Relaxed structures: CoAg

Films of CoAg with (11-20) faces were cut to different thicknesses. Each has the bulk's composition, and bare surfaces. Indices refer to the conventional cell of the ordered crystal (R-3m). On the cubic axes of the simpler crystal in which Co and Ag aren't told apart, (11-20) is of the type {110}. The in-plane lattice was held at the bulk's, and all atoms relaxed.

The (11-20) surface of CoAg (R-3m), 4.0 Å film, spin-polarized, relaxed in PBEsol (GPAW):
6
Lattice="4.7125 0.002 0 -1.5151 4.3702 0 0 0 15.6684" pbc="T T F"
Ag 2.356 0.001 6.411
Co -0.758 2.185 6.775
Co 0 0 7.834
Ag 1.599 2.186 7.834
Co -0.758 2.185 8.893
Ag 2.356 0.001 9.258

The (11-20) surface of CoAg (R-3m), 5.3 Å film, spin-polarized, relaxed in PBEsol (GPAW):
8
Lattice="4.7125 0.002 0 -1.5151 4.3702 0 0 0 17.0026" pbc="T T F"
Ag 2.356 0.001 6.386
Co -0.758 2.185 6.916
Co 0 0 7.811
Ag 1.599 2.186 7.766
Ag 2.356 0.001 9.237
Co -0.758 2.185 9.192
Co 0 0 10.086
Ag 1.599 2.186 10.616

The (11-20) surface of CoAg (R-3m), 6.7 Å film, spin-polarized, relaxed in PBEsol (GPAW):
10
Lattice="4.7125 0.002 0 -1.5151 4.3702 0 0 0 18.3368" pbc="T T F"
Ag 2.356 0.001 6.369
Co -0.758 2.185 6.91
Ag 1.599 2.186 7.732
Co 0 0 7.927
Ag 2.356 0.001 9.168
Co -0.758 2.185 9.168
Co 0 0 10.41
Ag 1.599 2.186 10.604
Co -0.758 2.185 11.427
Ag 2.356 0.001 11.968

The (11-20) surface of CoAg (R-3m), 8.0 Å film, spin-polarized, relaxed in PBEsol (GPAW):
12
Lattice="4.7125 0.002 0 -1.5151 4.3702 0 0 0 19.671" pbc="T T F"
Ag 2.356 0.001 6.356
Co -0.758 2.185 6.988
Ag 1.599 2.186 7.728
Co 0 0 7.909
Ag 2.356 0.001 9.13
Co -0.758 2.185 9.269
Co 0 0 10.402
Ag 1.599 2.186 10.541
Co -0.758 2.185 11.762
Ag 2.356 0.001 11.943
Co 0 0 12.683
Ag 1.599 2.186 13.315
